Relaxed structures: CaTiCl5

In CaTiCl5, every Ti atom was replaced by Al, Mn or Fe. Each began in the structure of CaTiCl5, and the atoms and the lattice relaxed within its symmetry.

CaAlCl5 (C2/c), unstable to distortion according to a learned potential, relaxed in PBEsol:
{"group": "C2/c", "cell": {"a": 10.727, "b": 7.589, "c": 9.235, "beta": 114.56}, "sites": [["Al", "4a", 0, 0, 0], ["Ca", "4e", 0, 0.4502, 0.25], ["Cl", "4e", 0, 0.0819, 0.25], ["Cl", "8f", 0.0493, 0.2947, 0.9839], ["Cl", "8f", 0.2256, 0.0656, 0.6247]]}

CaMnCl5 (C2/c), spin-polarized, unstable to distortion according to a learned potential, relaxed in PBEsol:
{"group": "C2/c", "cell": {"a": 10.674, "b": 7.668, "c": 9.442, "beta": 114.62}, "sites": [["Ca", "4e", 0, 0.4319, 0.25], ["Cl", "4e", 0, 0.0671, 0.25], ["Cl", "8f", 0.0184, 0.3035, 0.5389], ["Cl", "8f", 0.2327, 0.0263, 0.1043], ["Mn", "4a", 0, 0, 0]]}

CaFeCl5 (C2/c), spin-polarized, not the ground state, unstable to distortion according to a learned potential, relaxed in PBEsol:
{"group": "C2/c", "cell": {"a": 10.807, "b": 7.641, "c": 9.303, "beta": 114.3}, "sites": [["Ca", "4e", 0, 0.4494, 0.25], ["Cl", "4e", 0, 0.0874, 0.25], ["Cl", "8f", 0.0533, 0.2994, 0.9815], ["Cl", "8f", 0.2262, 0.0696, 0.6256], ["Fe", "4a", 0, 0, 0]]}

CaAlCl5 (C2/c), held on the lattice of CaTiCl5, relaxed in r2SCAN:
{"group": "C2/c", "cell": {"a": 11.122, "b": 7.945, "c": 9.361, "beta": 114.79}, "sites": [["Al", "4a", 0, 0, 0], ["Ca", "4e", 0, 0.4432, 0.25], ["Cl", "4e", 0, 0.0785, 0.25], ["Cl", "8f", 0.0155, 0.292, 0.9699], ["Cl", "8f", 0.2259, 0.0211, 0.6175]]}

CaAlCl5 (C2/c), held on the lattice of CaTiCl5, relaxed in PBEsol:
{"group": "C2/c", "cell": {"a": 11.003, "b": 7.834, "c": 9.254, "beta": 114.58}, "sites": [["Al", "4a", 0, 0, 0], ["Ca", "4e", 0, 0.4432, 0.25], ["Cl", "4e", 0, 0.08, 0.25], ["Cl", "8f", 0.017, 0.2946, 0.9712], ["Cl", "8f", 0.2272, 0.0225, 0.6179]]}
